Relaxed structures: BiTaO4

In BiTaO4, one Bi atom in 4 (site 2 of 2) was replaced by Li, Ru or Pt. All runs used one cell of 24 atoms, in which the atoms and the lattice relaxed.

Li substituting for Bi (site 2 of 2) in BiTaO4 (P-1), 1 in 4, relaxed in HSE06:
24
Lattice="5.3529 0.0679 -0.0561 -0.3394 7.6543 0.1465 -0.1019 -1.5339 7.623" pbc="T T T"
O 1.726 5.014 0.551
O 5.269 1.283 1.015
Bi 3.578 6.53 1.028
Ta 3.746 2.438 1.338
O 2.737 0.641 1.556
O 4.678 4.077 1.664
O 2.025 2.912 2.352
Ta 1.065 4.696 2.554
O 0.047 6.517 2.597
Bi 1.081 0.836 2.793
O 2.581 5.729 2.859
O 4.615 1.797 3.424
O 0.708 4.351 4.34
O 2.192 0.566 4.478
Bi 3.776 5.47 4.986
O 4.793 -0.22 5.338
Ta 3.909 1.478 5.298
O 2.832 3.101 5.49
O 0.114 2.221 6.047
Li 1.31 -0.432 6.11
Ta 1.174 3.82 6.359
O 2.168 5.572 6.421
O 4.965 4.895 6.72
O 3.202 1.038 7.185

Li substituting for Bi (site 2 of 2) in BiTaO4 (P-1), 1 in 4, relaxed in PBEsol:
24
Lattice="5.3662 0.0527 -0.0513 -0.3618 7.644 0.1372 -0.0915 -1.5391 7.5576" pbc="T T T"
O 1.743 4.976 0.554
Bi 3.583 6.551 0.942
O 5.217 1.216 0.971
Ta 3.734 2.429 1.361
O 2.705 0.635 1.514
O 4.681 4.069 1.637
O 2.019 2.907 2.349
Ta 1.062 4.707 2.511
O 0.01 6.471 2.57
Bi 1.055 0.826 2.794
O 2.569 5.746 2.877
O 4.563 1.835 3.377
O 0.69 4.327 4.317
O 2.222 0.527 4.493
Bi 3.802 5.42 4.884
O 4.86 -0.228 5.227
Ta 3.89 1.432 5.259
O 2.859 3.109 5.425
O 0.117 2.206 6.001
Li 1.325 -0.481 6.125
Ta 1.179 3.786 6.284
O 2.216 5.554 6.387
O -0.349 4.855 6.748
O 3.204 1.017 7.117

Li substituting for Bi (site 2 of 2) in BiTaO4 (P-1), 1 in 4, relaxed in r2SCAN:
24
Lattice="5.3644 0.0646 -0.0523 -0.3448 7.6555 0.1405 -0.0959 -1.5393 7.5995" pbc="T T T"
O 1.738 4.996 0.55
O 5.269 1.274 0.983
Bi 3.585 6.533 0.981
Ta 3.751 2.436 1.337
O 2.738 0.636 1.535
O 4.681 4.083 1.646
O 2.031 2.913 2.353
Ta 1.066 4.7 2.537
O 0.028 6.5 2.586
Bi 1.079 0.83 2.795
O 2.571 5.744 2.867
O 4.598 1.819 3.405
O 0.7 4.335 4.331
O 2.22 0.539 4.491
Bi 3.792 5.466 4.94
O 4.835 -0.22 5.301
Ta 3.909 1.462 5.281
O 2.852 3.108 5.464
O 0.122 2.207 6.039
Li 1.323 -0.427 6.168
Ta 1.178 3.805 6.329
O 2.194 5.568 6.413
O 4.995 4.903 6.713
O 3.192 1.024 7.153

Ru substituting for Bi (site 2 of 2) in BiTaO4 (P-1), 1 in 4, spin-polarized, relaxed in HSE06:
24
Lattice="5.5846 -0.0029 0.0301 -0.4561 7.7539 0.0773 0.0359 -1.6158 7.6405" pbc="T T T"
O 1.579 5.236 0.48
Bi 3.707 6.712 1.091
O 5.305 0.959 1.226
O 2.783 0.572 1.476
Ta 3.893 2.344 1.527
O 5.037 3.843 1.894
O 2.196 3.086 2.167
Ta 1.123 4.687 2.432
O -0.066 6.388 2.563
Bi 1.109 0.677 2.822
O 2.67 5.876 2.877
O 4.296 1.784 3.579
O 0.894 4.307 4.261
Bi 3.999 5.429 4.702
O 2.437 0.37 5.128
O 5.173 -0.284 5.273
Ta 4.033 1.449 5.407
O 3.01 3.114 5.638
Ru 1.337 -0.921 5.98
O 0.131 2.336 5.994
O 2.416 5.619 6.238
Ta 1.285 3.762 6.258
O -0.099 5.199 6.578
O 3.729 1.08 7.382

Ru substituting for Bi (site 2 of 2) in BiTaO4 (P-1), 1 in 4, spin-polarized, relaxed in PBEsol:
24
Lattice="5.5424 0.0013 0.0445 -0.4469 7.746 0.121 0.0545 -1.5695 7.5896" pbc="T T T"
O 1.614 5.209 0.52
Bi 3.698 6.706 1.089
O 5.287 1.004 1.178
O 2.773 0.578 1.489
Ta 3.864 2.34 1.542
O 4.958 3.897 1.886
O 2.137 3.032 2.232
Ta 1.117 4.675 2.43
O -0.097 6.38 2.61
Bi 1.086 0.708 2.851
O 2.642 5.845 2.91
O 4.34 1.818 3.56
O 0.817 4.307 4.283
Bi 4.063 5.444 4.666
O 2.427 0.413 5.1
O 5.166 -0.211 5.304
Ta 4.04 1.487 5.41
O 3.039 3.196 5.562
Ru 1.351 -0.899 5.945
O 0.17 2.347 6.017
Ta 1.313 3.801 6.235
O 2.43 5.658 6.264
O -0.079 5.22 6.627
O 3.647 1.176 7.349

Ru substituting for Bi (site 2 of 2) in BiTaO4 (P-1), 1 in 4, spin-polarized, relaxed in r2SCAN:
24
Lattice="5.5802 -0.0004 0.0318 -0.4521 7.7383 0.0651 0.0376 -1.6243 7.6289" pbc="T T T"
O 1.598 5.213 0.482
Bi 3.723 6.682 1.057
O 5.312 0.974 1.184
O 2.786 0.562 1.461
Ta 3.89 2.334 1.507
O 5.014 3.856 1.872
O 2.179 3.056 2.174
Ta 1.12 4.672 2.425
O -0.073 6.374 2.561
Bi 1.112 0.692 2.826
O 2.662 5.858 2.878
O 4.314 1.783 3.557
O 0.873 4.281 4.26
Bi 4.009 5.398 4.669
O 2.434 0.363 5.091
O 5.169 -0.282 5.281
Ta 4.038 1.438 5.391
O 3.025 3.121 5.605
Ru 1.341 -0.919 5.992
O 0.146 2.301 5.997
Ta 1.291 3.742 6.247
O 2.431 5.607 6.243
O -0.092 5.172 6.594
O 3.684 1.087 7.354

Pt substituting for Bi (site 2 of 2) in BiTaO4 (P-1), 1 in 4, spin-polarized, relaxed in HSE06:
24
Lattice="5.6282 -0.0313 0.0078 -0.499 7.78 0.068 0.0144 -1.6313 7.6223" pbc="T T T"
O 1.556 5.274 0.473
Bi 3.61 6.763 1.022
O 5.272 0.919 1.239
O 2.74 0.58 1.441
Ta 3.876 2.342 1.531
O 5.073 3.802 1.896
O 2.208 3.132 2.126
Ta 1.092 4.718 2.415
O -0.081 6.391 2.564
Bi 1.074 0.656 2.802
O 2.651 5.935 2.853
O 4.251 1.769 3.567
O 0.959 4.301 4.249
Bi 3.945 5.448 4.652
O 2.424 0.345 5.106
O 5.173 -0.314 5.222
Ta 4.061 1.396 5.395
O 3.011 3.066 5.663
Pt 1.353 -1.017 5.868
O 0.11 2.325 5.966
Ta 1.3 3.722 6.21
O 2.448 5.6 6.266
O -0.118 5.204 6.498
O 3.736 1.05 7.355

Pt substituting for Bi (site 2 of 2) in BiTaO4 (P-1), 1 in 4, spin-polarized, relaxed in PBEsol:
24
Lattice="5.5482 -0.0104 0.0318 -0.4631 7.7594 0.1238 0.0409 -1.5701 7.5777" pbc="T T T"
O 1.613 5.221 0.526
Bi 3.655 6.748 1.051
O 5.247 0.995 1.203
O 2.742 0.583 1.5
Ta 3.83 2.349 1.551
O 4.94 3.9 1.882
O 2.108 3.041 2.217
Ta 1.088 4.7 2.422
O -0.093 6.39 2.606
Bi 1.057 0.709 2.857
O 2.632 5.857 2.911
O 4.312 1.854 3.558
O 0.836 4.305 4.284
Bi 4.006 5.423 4.636
O 2.435 0.412 5.066
O 5.183 -0.204 5.213
Ta 4.036 1.469 5.402
O 3.042 3.199 5.572
Pt 1.354 -0.973 5.828
O 0.163 2.342 6.028
Ta 1.307 3.787 6.217
O 2.476 5.659 6.315
O -0.091 5.221 6.625
O 3.633 1.157 7.329

Pt substituting for Bi (site 2 of 2) in BiTaO4 (P-1), 1 in 4, spin-polarized, relaxed in r2SCAN:
24
Lattice="5.6198 -0.0274 0.0126 -0.4928 7.7633 0.0571 0.0197 -1.638 7.6086" pbc="T T T"
O 1.574 5.245 0.476
Bi 3.636 6.736 0.993
O 5.279 0.94 1.196
O 2.745 0.569 1.436
Ta 3.867 2.336 1.513
O 5.043 3.821 1.874
O 2.18 3.095 2.139
Ta 1.089 4.706 2.406
O -0.088 6.381 2.56
Bi 1.074 0.682 2.807
O 2.645 5.909 2.855
O 4.273 1.772 3.545
O 0.928 4.279 4.249
Bi 3.964 5.412 4.622
O 2.426 0.343 5.072
O 5.171 -0.312 5.222
Ta 4.068 1.385 5.379
O 3.031 3.078 5.625
Pt 1.36 -1.016 5.878
O 0.132 2.287 5.971
Ta 1.31 3.702 6.197
O 2.471 5.583 6.273
O -0.106 5.177 6.522
O 3.687 1.062 7.327
